Relaxed structures: CdZn3S3Se

One point defect at a time was put into CdZn3S3Se: Zn vacancy (next to 1 S and 3 Se); Cd-on-Zn antisite (next to 1 S and 3 Se). The perfect cell has 32 atoms. Its lattice was held, and the atoms relaxed.

A neutral Zn vacancy (next to 1 S and 3 Se) in CdZn3S3Se (P3m1), 32-atom cell, relaxed in r2SCAN (VASP):
{"group": "P3m1", "cell": {"a": 7.867, "c": 12.981}, "sites": [["Cd", "1c", "2/3", "1/3", 0.2494], ["Cd", "3d", 0.1667, 0.3333, 0.2488], ["S", "1a", 0, 0, 0.5685], ["S", "1b", "1/3", "2/3", 0.3295], ["S", "1c", "2/3", "1/3", 0.0536], ["S", "3d", 0.1666, 0.3331, 0.0529], ["S", "3d", 0.3334, 0.1667, 0.3286], ["S", "3d", 0.5007, 0.0014, 0.5623], ["Se", "1b", "1/3", "2/3", 0.8086], ["Se", "3d", 0.325, 0.1625, 0.8082], ["Zn", "1b", "1/3", "2/3", 0.51], ["Zn", "1b", "1/3", "2/3", 0.9982], ["Zn", "3d", 0.3207, 0.1604, 0.5092], ["Zn", "3d", 0.3347, 0.1673, 0.9957], ["Zn", "3d", 0.5022, 0.0043, 0.7411]]}

A neutral Zn vacancy (next to 1 S and 3 Se) in CdZn3S3Se (P3m1), 32-atom cell, relaxed in PBEsol (VASP):
{"group": "P3m1", "cell": {"a": 7.821, "c": 12.895}, "sites": [["Cd", "1c", "2/3", "1/3", 0.2482], ["Cd", "3d", 0.1665, 0.333, 0.2489], ["S", "1a", 0, 0, 0.571], ["S", "1b", "1/3", "2/3", 0.3292], ["S", "1c", "2/3", "1/3", 0.0524], ["S", "3d", 0.1664, 0.3328, 0.0533], ["S", "3d", 0.3339, 0.1669, 0.3285], ["S", "3d", 0.5008, 0.0016, 0.5623], ["Se", "1b", "1/3", "2/3", 0.809], ["Se", "3d", 0.3175, 0.1587, 0.807], ["Zn", "1b", "1/3", "2/3", 0.5102], ["Zn", "1b", "1/3", "2/3", 0.9992], ["Zn", "3d", 0.3202, 0.1601, 0.5094], ["Zn", "3d", 0.3341, 0.1671, 0.995], ["Zn", "3d", 0.5031, 0.0061, 0.7419]]}

A neutral Cd-on-Zn antisite (next to 1 S and 3 Se) in CdZn3S3Se (P3m1), 32-atom cell, relaxed in r2SCAN (VASP):
{"group": "P3m1", "cell": {"a": 7.867, "c": 12.981}, "sites": [["Cd", "1a", 0, 0, 0.7404], ["Cd", "1c", "2/3", "1/3", 0.2493], ["Cd", "3d", 0.1672, 0.3344, 0.2487], ["S", "1a", 0, 0, 0.5487], ["S", "1b", "1/3", "2/3", 0.3291], ["S", "1c", "2/3", "1/3", 0.0565], ["S", "3d", 0.167, 0.334, 0.0536], ["S", "3d", 0.3339, 0.167, 0.3267], ["S", "3d", 0.5002, 0.0004, 0.5623], ["Se", "1b", "1/3", "2/3", 0.8087], ["Se", "3d", 0.3495, 0.1748, 0.8147], ["Zn", "1b", "1/3", "2/3", 0.5076], ["Zn", "1b", "1/3", "2/3", 0.9975], ["Zn", "3d", 0.0003, 0.5001, 0.7416], ["Zn", "3d", 0.3351, 0.1675, 0.0016], ["Zn", "3d", 0.3363, 0.1682, 0.5048]]}

A neutral Cd-on-Zn antisite (next to 1 S and 3 Se) in CdZn3S3Se (P3m1), 32-atom cell, relaxed in PBEsol (VASP):
{"group": "P3m1", "cell": {"a": 7.821, "c": 12.895}, "sites": [["Cd", "1a", 0, 0, 0.7402], ["Cd", "1c", "2/3", "1/3", 0.2492], ["Cd", "3d", 0.1672, 0.3345, 0.2487], ["S", "1a", 0, 0, 0.5484], ["S", "1b", "1/3", "2/3", 0.3287], ["S", "1c", "2/3", "1/3", 0.0565], ["S", "3d", 0.167, 0.334, 0.054], ["S", "3d", 0.3338, 0.1669, 0.3262], ["S", "3d", 0.5002, 0.0004, 0.5618], ["Se", "1b", "1/3", "2/3", 0.8091], ["Se", "3d", 0.3494, 0.1747, 0.8148], ["Zn", "1b", "1/3", "2/3", 0.5076], ["Zn", "1b", "1/3", "2/3", 0.9984], ["Zn", "3d", 0.0006, 0.5003, 0.7414], ["Zn", "3d", 0.3348, 0.1674, 0.0023], ["Zn", "3d", 0.3365, 0.1682, 0.5048]]}
